Orthorhombic YNi2CAs from first principles

The starting structure is that of TbRu2CP (Cmcm), with Ru replaced by Ni, Tb replaced by Y, and P replaced by As.

VASP relaxed the atoms and the lattice in PBE, with PBE PAW potentials (C, Ni_pv, As, Y_sv), a 520 eV cutoff, Gaussian smearing of 0.1 eV and 8×8×4 k-points along the computed cell's own vectors. The spins are collinear and spin–orbit coupling is left out, so no moment has an orbital part. An atom's moment is the part within a sphere round it, so the atoms' moments needn't add up to the cell's.

Computing times, on virtual CPUs of a shared server
Method | k-points | Work | Runs | Total CPU time
PBE (VASP) | 8×8×4 | 1 cell of 10 atoms, relaxed | 6 | 3.1 h
A total includes any relaxation, mostly from another method's geometry, and further runs for band edges, spin states, other properties or references, whose cells and meshes can differ.

The PBE formation energy is against the pure elements, each relaxed by the same method, and has no fitted corrections. In a test on known compounds, such values lay typically 0.05 eV per atom from measured enthalpies, and over 0.18 in one case of ten. It doesn't show whether the crystal is stable against other compounds.

The crystal is orthorhombic, Cmcm (No. 63), with a = 3.678 Å, b = 11.131 Å, c = 6.850 Å. These and the sites are of the conventional cell, and the computed one has 10 atoms.

Element | Site | Position | Spin moment in PBE (μB)
C | 4b | 0, 1/2, 0 | 0.00
Ni | 8f | 0, 0.3380, 0.0513 | 0.00
As | 4c | 0, 0.2343, 3/4 | 0.00
Y | 4c | 0, 0.0335, 1/4 | 0.00

Net spin moment of the 10-atom cell: PBE gives 0.00 μB
Formation energy: PBE gives −0.427 eV/atom
Volume: PBE gives 14.02 Å³ per atom

In PBE the state given has no atom with a moment of 0.1 μB or more, and no gap or one of under 0.1 eV. Its spins started with sizes of 1.5 μB on Ni. The crystal was first relaxed from a start with parallel spins, and two other patterns of signs were then tried at that geometry. Both ended with much the same moments as the first. An order that wasn't tried may lie lower. The relaxation kept the symmetry of the atoms and their starting spins. Any distortions of under 0.02 Å were then averaged out.